Computed properties of SnSi6C5Ge2 (R3m)

The starting structure is that of SiC (F-43m), with 2/7 of the C replaced by Ge and 1/7 of the Si replaced by Sn in one ordered arrangement.

VASP relaxed the cell in rev-vdW-DF2, with PBE PAW potentials (C, Si, Ge_d, Sn_d), a 520 eV cutoff, Gaussian smearing of 0.1 eV.

Computing times, on virtual CPUs of a shared server
Method | k-points | One run
rev-vdW-DF2 (VASP) | 11×11×11 | 2.8 min on 16 CPUs
r2SCAN+rVV10 (VASP) | 11×11×11 | 17 min on 8 CPUs
One run is the wall time to compute the 14-atom cell from scratch, at fixed geometry with those k-points, plus any analysis of its bands, orbitals and charges, which differs between methods.

A machine-learned potential finds that this structure, once disturbed, distorts and gains at least 68 meV per atom. The density of states is a broadened average over interpolated bands, and can be 20% or more from the value at the Fermi level itself. The formation energy's elemental references include diamond-cubic C.

data_SnSi6C5Ge2
_symmetry_space_group_name_H-M 'R3m'
_symmetry_Int_Tables_number 160
_cell_length_a 3.216
_cell_length_b 3.216
_cell_length_c 66.982
_cell_angle_alpha 90
_cell_angle_beta 90
_cell_angle_gamma 120
loop_
_atom_site_label
_atom_site_fract_x
_atom_site_fract_y
_atom_site_fract_z
C1 0 0 0.0158
C2 0 0 0.7195
C3 0 0 0.4328
C4 0 0 0.1362
C5 0 0 0.8401
Si1 0 0 0.0442
Si2 0 0 0.4604
Si3 0 0 0.1645
Si4 0 0 0.8685
Si5 0 0 0.6125
Si6 0 0 0.3401
Ge1 0 0 0.5591
Ge2 0 0 0.3038
Sn1 0 0 0.7525

In rev-vdW-DF2 it is unstable against its elements.

Method | Formation energy (eV/atom) | Volume per atom (Å³) | Density of states within 0.4 eV of E_F (states/eV per atom)
rev-vdW-DF2 | 0.238 | 14.28 | 0.13

It has no band gap in rev-vdW-DF2, and the states at the Fermi level are mainly Ge p and Si p.